Crystal record: KNaAsH (P3m1)

This crystal was built from CsNaAsH (P3m1) by replacing Cs by K.

VASP relaxed the cell in r2SCAN, with PBE PAW potentials (H, Na_pv, K_sv, As), a 520 eV cutoff, Gaussian smearing of 0.02 eV. That geometry also served for the hybrid HSE06 (VASP) and LDA+SOC (GPAW). A copy was also relaxed with PBEsol (Quantum ESPRESSO).

Computing times, on virtual CPUs of a shared Intel Xeon server
Method | k-points | One run
r2SCAN (VASP) | 6×6×6 | not given
PBEsol (Quantum ESPRESSO) | 6×6×6 | not given
LDA+SOC (GPAW) | 6×6×6 | 36 s on 2 CPUs
MS2 (GPAW) | 6×6×6 | 81 s on 2 CPUs
HSE06 (VASP) | 3×3×3 | not given
DSH (VASP) | 3×3×3 | not given
RPA@r2SCAN (VASP) | n/a | not given
One run is the wall time to compute the 4-atom cell from scratch, at fixed geometry with those k-points, plus any analysis of its bands, orbitals and charges, which differs between methods. One run of DSH (VASP) leaves out the run for its permittivity. The RPA's time for a cell covers about twenty starts of its program, on the primitive cell and several k-meshes, which count as one run.

The crystal is trigonal, P3m1 (No. 156), with a = 5.083 Å, c = 4.406 Å. Its sites are H 1a (0, 0, 0.833); Na 1c (2/3, 1/3, 0.484); As 1a (0, 0, 0.483); K 1b (1/3, 2/3, 0.991). K has 3 H at 3.02 Å; Na has 3 As at 2.93 Å.

Property | Method and value
Band gap (eV) | r2SCAN gives 1.20, HSE06 gives 1.45, PBEsol gives 0.73, LDA+SOC gives 0.45
Formation energy (eV/atom) | r2SCAN gives −0.442, PBEsol gives −0.327
Volume per atom (Å³) | r2SCAN gives 24.64, PBEsol gives 23.78
Bulk modulus (GPa) | PBEsol gives 18
Harmonic-mean electron mass (m_e) | r2SCAN gives 0.250, PBEsol gives 0.199
Harmonic-mean hole mass (m_e) | r2SCAN gives 0.93, PBEsol gives 0.86
Shear modulus (GPa) | PBEsol gives 9
Debye temperature from elasticity (K) | PBEsol gives 222
Highest TO phonon at Γ (cm⁻¹) | PBEsol gives 1868

In r2SCAN the gap is indirect; the valence edge is mainly As p; the conduction edge is mainly As s and Na s. AK13 in the program VASP disagrees on the harmonic-mean electron mass, giving 0.698 m_e. The hybrid DSH in the program VASP disagrees on the band gap, giving 1.96 eV.

At 0 K, r2SCAN finds no imaginary vibration at the zone centre. The RPA's numerical error is about 5 meV per atom in a crystal with a clear gap and 15 in one without, or at times three times that, so it doesn't resolve smaller differences. In RPA@r2SCAN (VASP), at the r2SCAN geometry, this crystal's formation energy from the elements is −0.417 eV/atom.